Relaxed structures: SnSi4C

Biaxial strain was applied to SnSi4C in the (010) plane. Positive strain is tensile. Indices refer to the conventional cell of the ordered crystal (Cm). The atoms and the rest of the lattice relaxed, so that the only stress is the imposed one.

SnSi4C (Cm), -0.75% biaxial strain in the (010) plane, relaxed in PBE (VASP):
{"group": "Cm", "cell": {"a": 10.239, "b": 3.733, "c": 12.428, "beta": 90.56}, "sites": [["C", "2a", 0.0944, 0.5, 0.6814], ["C", "2a", 0.2539, 0.5, 0.9153], ["Si", "2a", 0.0314, 0, 0.4213], ["Si", "2a", 0.0365, 0, 0.0611], ["Si", "2a", 0.0865, 0.5, 0.8335], ["Si", "2a", 0.2387, 0.5, 0.5901], ["Si", "2a", 0.2435, 0, 0.9934], ["Si", "2a", 0.2456, 0, 0.4729], ["Si", "2a", 0.425, 0, 0.3586], ["Si", "2a", 0.4453, 0.5, 0.8904], ["Sn", "2a", 0.4138, 0, 0.1508], ["Sn", "2a", 0.4853, 0.5, 0.6313]]}

SnSi4C (Cm), -1.5% biaxial strain in the (010) plane, relaxed in PBE (VASP):
{"group": "Cm", "cell": {"a": 10.162, "b": 3.75, "c": 12.334, "beta": 90.56}, "sites": [["C", "2a", 0.0935, 0.5, 0.6811], ["C", "2a", 0.2534, 0.5, 0.9154], ["Si", "2a", 0.0319, 0, 0.4203], ["Si", "2a", 0.0369, 0, 0.0622], ["Si", "2a", 0.0857, 0.5, 0.8338], ["Si", "2a", 0.2385, 0.5, 0.5899], ["Si", "2a", 0.2437, 0, 0.9929], ["Si", "2a", 0.2464, 0, 0.4731], ["Si", "2a", 0.4259, 0, 0.3584], ["Si", "2a", 0.4448, 0.5, 0.8905], ["Sn", "2a", 0.414, 0, 0.1507], ["Sn", "2a", 0.4852, 0.5, 0.6316]]}

SnSi4C (Cm), -2.25% biaxial strain in the (010) plane, relaxed in PBE (VASP):
{"group": "Cm", "cell": {"a": 10.084, "b": 3.768, "c": 12.24, "beta": 90.56}, "sites": [["C", "2a", 0.0924, 0.5, 0.6808], ["C", "2a", 0.2529, 0.5, 0.9154], ["Si", "2a", 0.0324, 0, 0.4194], ["Si", "2a", 0.0373, 0, 0.0634], ["Si", "2a", 0.0848, 0.5, 0.8342], ["Si", "2a", 0.2381, 0.5, 0.5895], ["Si", "2a", 0.244, 0, 0.9924], ["Si", "2a", 0.2472, 0, 0.4734], ["Si", "2a", 0.4269, 0, 0.3583], ["Si", "2a", 0.4445, 0.5, 0.8906], ["Sn", "2a", 0.4144, 0, 0.1506], ["Sn", "2a", 0.485, 0.5, 0.632]]}

SnSi4C (Cm), -2.25% biaxial strain in the (010) plane, other dimensions held, relaxed in PBE (VASP):
{"group": "Cm", "cell": {"a": 10.084, "b": 3.716, "c": 12.24, "beta": 90.56}, "sites": [["C", "2a", 0.0936, 0.5, 0.6813], ["C", "2a", 0.253, 0.5, 0.9154], ["Si", "2a", 0.0331, 0, 0.4196], ["Si", "2a", 0.037, 0, 0.0632], ["Si", "2a", 0.085, 0.5, 0.8342], ["Si", "2a", 0.2391, 0.5, 0.5901], ["Si", "2a", 0.2435, 0, 0.9923], ["Si", "2a", 0.2477, 0, 0.4728], ["Si", "2a", 0.4264, 0, 0.3577], ["Si", "2a", 0.4445, 0.5, 0.8906], ["Sn", "2a", 0.4118, 0, 0.1511], ["Sn", "2a", 0.4854, 0.5, 0.6316]]}
